Relaxed structures: V4Co4N

A uniaxial stress strained V4Co4N along [010]. Positive strain is tensile. Indices refer to the conventional cell of the ordered crystal (Imm2). On the tetragonal axes of the simpler crystal in which V and Co aren't told apart, [010] is of the type <001>. The atoms and the rest of the lattice relaxed, so that the only stress is the imposed one.

V4Co4N (Imm2), spin-polarized, unstable to distortion according to a learned potential, relaxed in PBEsol (VASP):
{"group": "Imm2", "cell": {"a": 5.693, "b": 6.304, "c": 5.394}, "sites": [["Co", "4c", 0.2212, 0, 0.7528], ["Co", "4d", 0, 0.2917, 0.0054], ["N", "2a", 0, 0, 0.0015], ["V", "4c", 0.2443, 0, 0.2504], ["V", "4d", 0, 0.2642, 0.4906]]}

V4Co4N (Imm2), -1% uniaxial strain along [010], spin-polarized, relaxed in PBEsol (VASP):
{"group": "Imm2", "cell": {"a": 5.723, "b": 6.242, "c": 5.413}, "sites": [["Co", "4c", 0.22, 0, 0.7538], ["Co", "4d", 0, 0.2941, 0.0058], ["N", "2a", 0, 0, 0.0018], ["V", "4c", 0.2437, 0, 0.2492], ["V", "4d", 0, 0.2639, 0.4903]]}

V4Co4N (Imm2), -2% uniaxial strain along [010], spin-polarized, relaxed in PBEsol (VASP):
{"group": "Imm2", "cell": {"a": 5.752, "b": 6.179, "c": 5.433}, "sites": [["Co", "4c", 0.219, 0, 0.7548], ["Co", "4d", 0, 0.2963, 0.0062], ["N", "2a", 0, 0, 0.0019], ["V", "4c", 0.2432, 0, 0.2481], ["V", "4d", 0, 0.2634, 0.4899]]}

V4Co4N (Imm2), -3% uniaxial strain along [010], spin-polarized, relaxed in PBEsol (VASP):
{"group": "Imm2", "cell": {"a": 5.779, "b": 6.116, "c": 5.454}, "sites": [["Co", "4c", 0.2182, 0, 0.7558], ["Co", "4d", 0, 0.2981, 0.0067], ["N", "2a", 0, 0, 0.0019], ["V", "4c", 0.2427, 0, 0.2469], ["V", "4d", 0, 0.2629, 0.4896]]}

V4Co4N (Imm2), -3% uniaxial strain along [010], other dimensions held, spin-polarized, relaxed in PBEsol (VASP):
{"group": "Imm2", "cell": {"a": 5.692, "b": 6.116, "c": 5.394}, "sites": [["Co", "4c", 0.2199, 0, 0.7543], ["Co", "4d", 0, 0.2967, 0.0065], ["N", "2a", 0, 0, 0.0017], ["V", "4c", 0.2435, 0, 0.2483], ["V", "4d", 0, 0.2631, 0.49]]}
